Relaxed structures: TaNbP2

A uniaxial stress strained TaNbP2 along [010]. Positive strain is tensile. Indices refer to the conventional cell of the ordered crystal (Imm2). On the tetragonal axes of the simpler crystal in which Nb and Ta aren't told apart, [010] is of the type <100>. The atoms and the rest of the lattice relaxed, so that the only stress is the imposed one.

TaNbP2 (Imm2), -1% uniaxial strain along [010], relaxed in PBEsol (VASP):
{"group": "Imm2", "cell": {"a": 3.287, "b": 3.318, "c": 11.33}, "sites": [["Nb", "2b", 0, 0.5, 0.7503], ["P", "2a", 0, 0, 0.917], ["P", "2b", 0, 0.5, 0.1674], ["Ta", "2a", 0, 0, 0.5001]]}

TaNbP2 (Imm2), -0.5% uniaxial strain along [010], relaxed in PBEsol (VASP):
{"group": "Imm2", "cell": {"a": 3.304, "b": 3.312, "c": 11.312}, "sites": [["Nb", "2b", 0, 0.5, 0.7501], ["P", "2a", 0, 0, 0.9172], ["P", "2b", 0, 0.5, 0.1674], ["Ta", "2a", 0, 0, 0.5001]]}

TaNbP2 (Imm2), +0.5% uniaxial strain along [010], relaxed in PBEsol (VASP):
{"group": "Imm2", "cell": {"a": 3.302, "b": 3.337, "c": 11.273}, "sites": [["Nb", "2b", 0, 0.5, 0.7503], ["P", "2a", 0, 0, 0.0824], ["P", "2b", 0, 0.5, 0.3327], ["Ta", "2a", 0, 0, 0.4998]]}

TaNbP2 (Imm2), +1% uniaxial strain along [010], relaxed in PBEsol (VASP):
{"group": "Imm2", "cell": {"a": 3.297, "b": 3.354, "c": 11.254}, "sites": [["Nb", "2b", 0, 0.5, 0.7505], ["P", "2a", 0, 0, 0.0822], ["P", "2b", 0, 0.5, 0.3327], ["Ta", "2a", 0, 0, 0.4998]]}

TaNbP2 (Imm2), +1% uniaxial strain along [010], other dimensions held, relaxed in PBEsol (VASP):
{"group": "Imm2", "cell": {"a": 3.307, "b": 3.354, "c": 11.295}, "sites": [["Nb", "2b", 0, 0.5, 0.7504], ["P", "2a", 0, 0, 0.0823], ["P", "2b", 0, 0.5, 0.3328], ["Ta", "2a", 0, 0, 0.4998]]}
